Relaxed structures: Ti5Ta

In Ti5Ta, one Ta atom in 6 was replaced by V, Mo or Hf. All runs used one cell of 36 atoms, in which the atoms and the lattice relaxed.

Ti5Ta (P-62m), relaxed in HISS:
{"group": "P-62m", "cell": {"a": 5.074, "c": 4.664}, "sites": [["Ta", "1a", 0, 0, 0], ["Ti", "2c", "1/3", "2/3", 0], ["Ti", "3g", 0, 0.331, 0.5]]}

V substituting for Ta in Ti5Ta (P-62m), 1 in 6, relaxed in r2SCAN:
{"group": "P-6m2", "cell": {"a": 8.774, "c": 9.369}, "sites": [["Ta", "1b", 0, 0, 0.5], ["Ta", "1c", "1/3", "2/3", 0], ["Ta", "1d", "1/3", "2/3", 0.5], ["Ta", "1e", "2/3", "1/3", 0], ["Ta", "1f", "2/3", "1/3", 0.5], ["Ti", "6l", 0.0026, 0.3311, 0], ["Ti", "6m", 0.3339, 0.0018, 0.5], ["Ti", "6n", 0.2168, 0.1084, 0.2459], ["Ti", "6n", 0.2234, 0.4468, 0.251], ["Ti", "6n", 0.5564, 0.1129, 0.2486], ["V", "1a", 0, 0, 0]]}

V substituting for Ta in Ti5Ta (P-62m), 1 in 6, relaxed in PBEsol:
{"group": "P-6m2", "cell": {"a": 8.67, "c": 9.296}, "sites": [["Ta", "1b", 0, 0, 0.5], ["Ta", "1c", "1/3", "2/3", 0], ["Ta", "1d", "1/3", "2/3", 0.5], ["Ta", "1e", "2/3", "1/3", 0], ["Ta", "1f", "2/3", "1/3", 0.5], ["Ti", "6l", 0.0024, 0.3308, 0], ["Ti", "6m", 0.3339, 0.0018, 0.5], ["Ti", "6n", 0.2172, 0.1086, 0.2456], ["Ti", "6n", 0.2231, 0.4462, 0.2509], ["Ti", "6n", 0.5561, 0.1123, 0.2486], ["V", "1a", 0, 0, 0]]}

V substituting for Ta in Ti5Ta (P-62m), 1 in 6, relaxed in HSE06:
{"group": "P-6m2", "cell": {"a": 8.758, "c": 9.353}, "sites": [["Ta", "1b", 0, 0, 0.5], ["Ta", "1c", "1/3", "2/3", 0], ["Ta", "1d", "1/3", "2/3", 0.5], ["Ta", "1e", "2/3", "1/3", 0], ["Ta", "1f", "2/3", "1/3", 0.5], ["Ti", "6l", 0.0022, 0.3301, 0], ["Ti", "6m", 0.3339, 0.0017, 0.5], ["Ti", "6n", 0.217, 0.1085, 0.2476], ["Ti", "6n", 0.2232, 0.4464, 0.2508], ["Ti", "6n", 0.5563, 0.1126, 0.2485], ["V", "1a", 0, 0, 0]]}

V substituting for Ta in Ti5Ta (P-62m), 1 in 6, relaxed in HISS:
{"group": "P-6m2", "cell": {"a": 8.763, "c": 9.315}, "sites": [["Ta", "1b", 0, 0, 0.5], ["Ta", "1c", "1/3", "2/3", 0], ["Ta", "1d", "1/3", "2/3", 0.5], ["Ta", "1e", "2/3", "1/3", 0], ["Ta", "1f", "2/3", "1/3", 0.5], ["Ti", "6l", 0.0019, 0.3292, 0], ["Ti", "6m", 0.3334, 0.0015, 0.5], ["Ti", "6n", 0.2178, 0.1089, 0.2506], ["Ti", "6n", 0.223, 0.4459, 0.251], ["Ti", "6n", 0.5562, 0.1123, 0.2486], ["V", "1a", 0, 0, 0]]}

Mo substituting for Ta in Ti5Ta (P-62m), 1 in 6, relaxed in r2SCAN:
{"group": "P-6m2", "cell": {"a": 8.774, "c": 9.39}, "sites": [["Mo", "1a", 0, 0, 0], ["Ta", "1b", 0, 0, 0.5], ["Ta", "1c", "1/3", "2/3", 0], ["Ta", "1d", "1/3", "2/3", 0.5], ["Ta", "1e", "2/3", "1/3", 0], ["Ta", "1f", "2/3", "1/3", 0.5], ["Ti", "6l", 0.003, 0.3322, 0], ["Ti", "6m", 0.3344, 0.0016, 0.5], ["Ti", "6n", 0.2184, 0.1092, 0.2483], ["Ti", "6n", 0.2235, 0.447, 0.2512], ["Ti", "6n", 0.5565, 0.113, 0.2485]]}

Mo substituting for Ta in Ti5Ta (P-62m), 1 in 6, relaxed in PBEsol:
{"group": "P-6m2", "cell": {"a": 8.667, "c": 9.323}, "sites": [["Mo", "1a", 0, 0, 0], ["Ta", "1b", 0, 0, 0.5], ["Ta", "1c", "1/3", "2/3", 0], ["Ta", "1d", "1/3", "2/3", 0.5], ["Ta", "1e", "2/3", "1/3", 0], ["Ta", "1f", "2/3", "1/3", 0.5], ["Ti", "6l", 0.0026, 0.3315, 0], ["Ti", "6m", 0.3342, 0.0014, 0.5], ["Ti", "6n", 0.219, 0.1095, 0.2486], ["Ti", "6n", 0.2232, 0.4464, 0.2509], ["Ti", "6n", 0.5562, 0.1123, 0.2485]]}

Mo substituting for Ta in Ti5Ta (P-62m), 1 in 6, relaxed in HSE06:
{"group": "P-6m2", "cell": {"a": 8.764, "c": 9.37}, "sites": [["Mo", "1a", 0, 0, 0], ["Ta", "1b", 0, 0, 0.5], ["Ta", "1c", "1/3", "2/3", 0], ["Ta", "1d", "1/3", "2/3", 0.5], ["Ta", "1e", "2/3", "1/3", 0], ["Ta", "1f", "2/3", "1/3", 0.5], ["Ti", "6l", 0.004, 0.332, 0], ["Ti", "6m", 0.335, 0.0024, 0.5], ["Ti", "6n", 0.2174, 0.1087, 0.2489], ["Ti", "6n", 0.2236, 0.4471, 0.2514], ["Ti", "6n", 0.5564, 0.1129, 0.248]]}

Mo substituting for Ta in Ti5Ta (P-62m), 1 in 6, relaxed in HISS:
{"group": "P-6m2", "cell": {"a": 8.766, "c": 9.33}, "sites": [["Mo", "1a", 0, 0, 0], ["Ta", "1b", 0, 0, 0.5], ["Ta", "1c", "1/3", "2/3", 0], ["Ta", "1d", "1/3", "2/3", 0.5], ["Ta", "1e", "2/3", "1/3", 0], ["Ta", "1f", "2/3", "1/3", 0.5], ["Ti", "6l", 0.0037, 0.3315, 0], ["Ti", "6m", 0.335, 0.0023, 0.5], ["Ti", "6n", 0.2172, 0.1086, 0.2493], ["Ti", "6n", 0.2236, 0.4471, 0.2514], ["Ti", "6n", 0.5563, 0.1127, 0.2482]]}

Hf substituting for Ta in Ti5Ta (P-62m), 1 in 6, relaxed in r2SCAN:
{"group": "P-6m2", "cell": {"a": 8.818, "c": 9.405}, "sites": [["Hf", "1a", 0, 0, 0], ["Ta", "1b", 0, 0, 0.5], ["Ta", "1c", "1/3", "2/3", 0], ["Ta", "1d", "1/3", "2/3", 0.5], ["Ta", "1e", "2/3", "1/3", 0], ["Ta", "1f", "2/3", "1/3", 0.5], ["Ti", "6l", 0.3379, 0.0015, 0], ["Ti", "6m", 0.0008, 0.3333, 0.5], ["Ti", "6n", 0.2225, 0.445, 0.2495], ["Ti", "6n", 0.2246, 0.1123, 0.2523], ["Ti", "6n", 0.5564, 0.1128, 0.2511]]}

Hf substituting for Ta in Ti5Ta (P-62m), 1 in 6, relaxed in PBEsol:
{"group": "P-6m2", "cell": {"a": 8.713, "c": 9.333}, "sites": [["Hf", "1a", 0, 0, 0], ["Ta", "1b", 0, 0, 0.5], ["Ta", "1c", "1/3", "2/3", 0], ["Ta", "1d", "1/3", "2/3", 0.5], ["Ta", "1e", "2/3", "1/3", 0], ["Ta", "1f", "2/3", "1/3", 0.5], ["Ti", "6l", 0.3381, 0.0012, 0], ["Ti", "6m", 0.0009, 0.3333, 0.5], ["Ti", "6n", 0.2222, 0.4445, 0.2497], ["Ti", "6n", 0.2252, 0.1126, 0.2522], ["Ti", "6n", 0.5559, 0.1118, 0.2513]]}

Hf substituting for Ta in Ti5Ta (P-62m), 1 in 6, relaxed in HSE06:
{"group": "P-6m2", "cell": {"a": 8.811, "c": 9.38}, "sites": [["Hf", "1a", 0, 0, 0], ["Ta", "1b", 0, 0, 0.5], ["Ta", "1c", "1/3", "2/3", 0], ["Ta", "1d", "1/3", "2/3", 0.5], ["Ta", "1e", "2/3", "1/3", 0], ["Ta", "1f", "2/3", "1/3", 0.5], ["Ti", "6l", 0.3374, 0.0013, 0], ["Ti", "6m", 0.0008, 0.3335, 0.5], ["Ti", "6n", 0.2224, 0.4448, 0.2496], ["Ti", "6n", 0.2256, 0.1128, 0.2525], ["Ti", "6n", 0.5562, 0.1123, 0.2512]]}

Hf substituting for Ta in Ti5Ta (P-62m), 1 in 6, relaxed in HISS:
{"group": "P-6m2", "cell": {"a": 8.814, "c": 9.334}, "sites": [["Hf", "1a", 0, 0, 0], ["Ta", "1b", 0, 0, 0.5], ["Ta", "1c", "1/3", "2/3", 0], ["Ta", "1d", "1/3", "2/3", 0.5], ["Ta", "1e", "2/3", "1/3", 0], ["Ta", "1f", "2/3", "1/3", 0.5], ["Ti", "6l", 0.3371, 0.0012, 0], ["Ti", "6m", 0.0008, 0.3337, 0.5], ["Ti", "6n", 0.2223, 0.4446, 0.2496], ["Ti", "6n", 0.2259, 0.113, 0.2526], ["Ti", "6n", 0.5562, 0.1123, 0.251]]}
